Relaxed structures: Pb6S3SeTe2

In Pb6S3SeTe2, one Pb atom in 12 (next to 4 S and 2 Te) was replaced by Ag, In or Sb. All runs used one cell of 24 atoms, in which the atoms and the lattice relaxed.

Ag substituting for Pb (next to 4 S and 2 Te) in Pb6S3SeTe2 (P2/m), 1 in 12, relaxed in PBE:
{"group": "C2/m", "cell": {"a": 15.039, "b": 8.865, "c": 12.989, "beta": 123.96}, "sites": [["Ag", "2a", 0, 0, 0], ["Pb", "2b", 0, 0.5, 0], ["Pb", "4e", 0.25, 0.25, 0], ["Pb", "4i", 0.1679, 0.5, 0.6541], ["Pb", "4i", 0.1811, 0, 0.6805], ["Pb", "8j", 0.0988, 0.2485, 0.3422], ["S", "4i", 0.2476, 0, 0.5076], ["S", "8j", 0.1732, 0.2686, 0.1713], ["Se", "4h", 0, 0.262, 0.5], ["Te", "4i", 0.0677, 0, 0.8444], ["Te", "4i", 0.0788, 0.5, 0.8214]]}

In substituting for Pb (next to 4 S and 2 Te) in Pb6S3SeTe2 (P2/m), 1 in 12, spin-polarized, relaxed in PBE:
{"group": "C2/m", "cell": {"a": 15.184, "b": 8.834, "c": 13.14, "beta": 124.75}, "sites": [["In", "2a", 0, 0, 0], ["Pb", "2b", 0, 0.5, 0], ["Pb", "4e", 0.25, 0.25, 0], ["Pb", "4i", 0.1686, 0.5, 0.6571], ["Pb", "4i", 0.1837, 0, 0.6784], ["Pb", "8j", 0.0994, 0.2506, 0.3453], ["S", "4i", 0.2484, 0, 0.5052], ["S", "8j", 0.1657, 0.2552, 0.1649], ["Se", "4h", 0, 0.2543, 0.5], ["Te", "4i", 0.0741, 0, 0.8293], ["Te", "4i", 0.0785, 0.5, 0.8218]]}

Sb substituting for Pb (next to 4 S and 2 Te) in Pb6S3SeTe2 (P2/m), 1 in 12, relaxed in PBE:
{"group": "C2/m", "cell": {"a": 15.247, "b": 8.853, "c": 13.17, "beta": 125.05}, "sites": [["Pb", "2b", 0, 0.5, 0], ["Pb", "4e", 0.25, 0.25, 0], ["Pb", "4i", 0.1629, 0, 0.6523], ["Pb", "4i", 0.1893, 0.5, 0.6786], ["Pb", "8j", 0.0991, 0.251, 0.3452], ["S", "4i", 0.2479, 0, 0.5012], ["S", "8j", 0.1533, 0.23, 0.1517], ["Sb", "2a", 0, 0, 0], ["Se", "4h", 0, 0.241, 0.5], ["Te", "4i", 0.0755, 0, 0.828], ["Te", "4i", 0.0779, 0.5, 0.8213]]}
